Relaxed structures: CuC4N2H4Cl2

Hydrostatic pressure was applied to CuC4N2H4Cl2. The atoms and the lattice relaxed at each pressure.

CuC4N2H4Cl2 (C2/m), spin-polarized, relaxed in r2SCAN+D3(BJ) (our DFT code):
{"group": "C2/m", "cell": {"a": 11.857, "b": 6.786, "c": 3.673, "beta": 96.77}, "sites": [["C", "8j", 0.092, 0.398, 0.9343], ["Cl", "4i", 0.1519, 0, 0.4456], ["Cu", "2a", 0, 0, 0], ["H", "8j", 0.1659, 0.3161, 0.8764], ["N", "4g", 0, 0.2966, 0]]}

CuC4N2H4Cl2 (C2/m), spin-polarized, relaxed in vdW-DF2 (VASP):
{"group": "C2/m", "cell": {"a": 12.014, "b": 6.931, "c": 3.91, "beta": 99.22}, "sites": [["C", "8j", 0.0891, 0.3993, 0.9225], ["Cl", "4i", 0.1577, 0, 0.4432], ["Cu", "2a", 0, 0, 0], ["H", "8j", 0.1598, 0.3193, 0.8562], ["N", "4g", 0, 0.2991, 0]]}

CuC4N2H4Cl2 (C2/m), spin-polarized, relaxed in r2SCAN+D4 (our DFT code):
{"group": "C2/m", "cell": {"a": 11.9, "b": 6.786, "c": 3.684, "beta": 96.51}, "sites": [["C", "8j", 0.0918, 0.398, 0.9354], ["Cl", "4i", 0.1511, 0, 0.4431], ["Cu", "2a", 0, 0, 0], ["H", "8j", 0.1656, 0.3162, 0.8787], ["N", "4g", 0, 0.2965, 0]]}

CuC4N2H4Cl2 (C2/m), spin-polarized, relaxed in HSE06+D3(BJ) (our DFT code):
{"group": "C2/m", "cell": {"a": 11.824, "b": 6.808, "c": 3.689, "beta": 96.38}, "sites": [["C", "8j", 0.0912, 0.3985, 0.9271], ["Cl", "4i", 0.151, 0, 0.4436], ["Cu", "2a", 0, 0, 0], ["H", "8j", 0.1647, 0.3171, 0.8628], ["N", "4g", 0, 0.2981, 0]]}

CuC4N2H4Cl2 (C2/m), spin-polarized, relaxed in vdW-DF (SIESTA):
{"group": "C2/m", "cell": {"a": 12.277, "b": 7.019, "c": 3.881, "beta": 98.52}, "sites": [["C", "8j", 0.0882, 0.3987, 0.9202], ["Cl", "4i", 0.1541, 0, 0.4464], ["Cu", "2a", 0, 0, 0], ["H", "8j", 0.1595, 0.3178, 0.8493], ["N", "4g", 0, 0.2972, 0]]}

CuC4N2H4Cl2 (C2/m), at 1.5 GPa, spin-polarized, relaxed in r2SCAN+D3(BJ) (our DFT code):
{"group": "C2/m", "cell": {"a": 11.583, "b": 6.764, "c": 3.575, "beta": 97.76}, "sites": [["C", "8j", 0.0939, 0.3978, 0.9334], ["Cl", "4i", 0.1563, 0, 0.4618], ["Cu", "2a", 0, 0, 0], ["H", "8j", 0.169, 0.3158, 0.8735], ["N", "4g", 0, 0.2963, 0]]}

CuC4N2H4Cl2 (C2/m), at 1.5 GPa, spin-polarized, relaxed in rVV10 (our DFT code):
{"group": "C2/m", "cell": {"a": 11.573, "b": 6.818, "c": 3.647, "beta": 99.36}, "sites": [["C", "8j", 0.0928, 0.3979, 0.923], ["Cl", "4i", 0.1614, 0, 0.4664], ["Cu", "2a", 0, 0, 0], ["H", "8j", 0.1669, 0.3161, 0.8537], ["N", "4g", 0, 0.2963, 0]]}

CuC4N2H4Cl2 (C2/m), at 1.5 GPa, spin-polarized, relaxed in r2SCAN+D4 (our DFT code):
{"group": "C2/m", "cell": {"a": 11.613, "b": 6.764, "c": 3.581, "beta": 97.63}, "sites": [["C", "8j", 0.0937, 0.3978, 0.9344], ["Cl", "4i", 0.1559, 0, 0.4603], ["Cu", "2a", 0, 0, 0], ["H", "8j", 0.1688, 0.3159, 0.8754], ["N", "4g", 0, 0.2962, 0]]}

CuC4N2H4Cl2 (C2/m), at 1.5 GPa, spin-polarized, relaxed in HSE06+D3(BJ) (our DFT code):
{"group": "C2/m", "cell": {"a": 11.53, "b": 6.783, "c": 3.585, "beta": 97.57}, "sites": [["C", "8j", 0.0932, 0.3983, 0.9264], ["Cl", "4i", 0.1558, 0, 0.4625], ["Cu", "2a", 0, 0, 0], ["H", "8j", 0.168, 0.3167, 0.8604], ["N", "4g", 0, 0.2977, 0]]}

CuC4N2H4Cl2 (C2/m), at 3 GPa, spin-polarized, relaxed in r2SCAN+D3(BJ) (our DFT code):
{"group": "C2/m", "cell": {"a": 11.414, "b": 6.742, "c": 3.503, "beta": 98.21}, "sites": [["C", "8j", 0.0949, 0.3976, 0.9308], ["Cl", "4i", 0.1591, 0, 0.4707], ["Cu", "2a", 0, 0, 0], ["H", "8j", 0.1708, 0.3154, 0.8681], ["N", "4g", 0, 0.2959, 0]]}

CuC4N2H4Cl2 (C2/m), at 3 GPa, spin-polarized, relaxed in rVV10 (our DFT code):
{"group": "C2/m", "cell": {"a": 11.414, "b": 6.795, "c": 3.572, "beta": 99.69}, "sites": [["C", "8j", 0.0939, 0.3977, 0.9212], ["Cl", "4i", 0.1639, 0, 0.4752], ["Cu", "2a", 0, 0, 0], ["H", "8j", 0.1686, 0.3157, 0.8498], ["N", "4g", 0, 0.296, 0]]}

CuC4N2H4Cl2 (C2/m), at 3 GPa, spin-polarized, relaxed in r2SCAN+D4 (our DFT code):
{"group": "C2/m", "cell": {"a": 11.433, "b": 6.743, "c": 3.51, "beta": 98.11}, "sites": [["C", "8j", 0.0948, 0.3976, 0.932], ["Cl", "4i", 0.1587, 0, 0.4699], ["Cu", "2a", 0, 0, 0], ["H", "8j", 0.1708, 0.3155, 0.8703], ["N", "4g", 0, 0.2958, 0]]}

CuC4N2H4Cl2 (C2/m), at 3 GPa, spin-polarized, relaxed in HSE06+D3(BJ) (our DFT code):
{"group": "C2/m", "cell": {"a": 11.334, "b": 6.758, "c": 3.518, "beta": 98.08}, "sites": [["C", "8j", 0.0945, 0.398, 0.9245], ["Cl", "4i", 0.1587, 0, 0.473], ["Cu", "2a", 0, 0, 0], ["H", "8j", 0.1702, 0.3161, 0.856], ["N", "4g", 0, 0.2973, 0]]}

CuC4N2H4Cl2 (C2/m), at 6 GPa, spin-polarized, relaxed in r2SCAN+D3(BJ) (our DFT code):
{"group": "C2/m", "cell": {"a": 11.187, "b": 6.699, "c": 3.399, "beta": 98.62}, "sites": [["C", "8j", 0.0965, 0.3971, 0.9275], ["Cl", "4i", 0.1629, 0, 0.4814], ["Cu", "2a", 0, 0, 0], ["H", "8j", 0.1733, 0.3144, 0.8611], ["N", "4g", 0, 0.2952, 0]]}

CuC4N2H4Cl2 (C2/m), at 6 GPa, spin-polarized, relaxed in rVV10 (our DFT code):
{"group": "C2/m", "cell": {"a": 11.253, "b": 6.756, "c": 3.436, "beta": 99.9}, "sites": [["C", "8j", 0.0952, 0.3973, 0.9189], ["Cl", "4i", 0.1672, 0, 0.4847], ["Cu", "2a", 0, 0, 0], ["H", "8j", 0.1707, 0.3148, 0.8445], ["N", "4g", 0, 0.2954, 0]]}

CuC4N2H4Cl2 (C2/m), at 6 GPa, spin-polarized, relaxed in vdW-DF2 (VASP):
{"group": "C2/m", "cell": {"a": 11.412, "b": 6.842, "c": 3.52, "beta": 100.03}, "sites": [["C", "8j", 0.0938, 0.3985, 0.9191], ["Cl", "4i", 0.1669, 0, 0.4817], ["Cu", "2a", 0, 0, 0], ["H", "8j", 0.1677, 0.3176, 0.8476], ["N", "4g", 0, 0.2977, 0]]}

CuC4N2H4Cl2 (C2/m), at 6 GPa, spin-polarized, relaxed in r2SCAN+D4 (our DFT code):
{"group": "C2/m", "cell": {"a": 11.207, "b": 6.7, "c": 3.401, "beta": 98.58}, "sites": [["C", "8j", 0.0963, 0.3972, 0.9282], ["Cl", "4i", 0.1626, 0, 0.4808], ["Cu", "2a", 0, 0, 0], ["H", "8j", 0.1732, 0.3146, 0.8624], ["N", "4g", 0, 0.2952, 0]]}

CuC4N2H4Cl2 (C2/m), at 6 GPa, spin-polarized, relaxed in HSE06+D3(BJ) (our DFT code):
{"group": "C2/m", "cell": {"a": 11.1, "b": 6.712, "c": 3.41, "beta": 98.52}, "sites": [["C", "8j", 0.0962, 0.3975, 0.9217], ["Cl", "4i", 0.1625, 0, 0.4851], ["Cu", "2a", 0, 0, 0], ["H", "8j", 0.173, 0.315, 0.8503], ["N", "4g", 0, 0.2966, 0]]}

CuC4N2H4Cl2 (C2/m), at 6 GPa, spin-polarized, relaxed in vdW-DF (SIESTA):
{"group": "C2/m", "cell": {"a": 11.477, "b": 6.901, "c": 3.508, "beta": 99.74}, "sites": [["C", "8j", 0.0939, 0.3975, 0.9152], ["Cl", "4i", 0.1657, 0, 0.4877], ["Cu", "2a", 0, 0, 0], ["H", "8j", 0.1691, 0.3152, 0.8366], ["N", "4g", 0, 0.2952, 0]]}
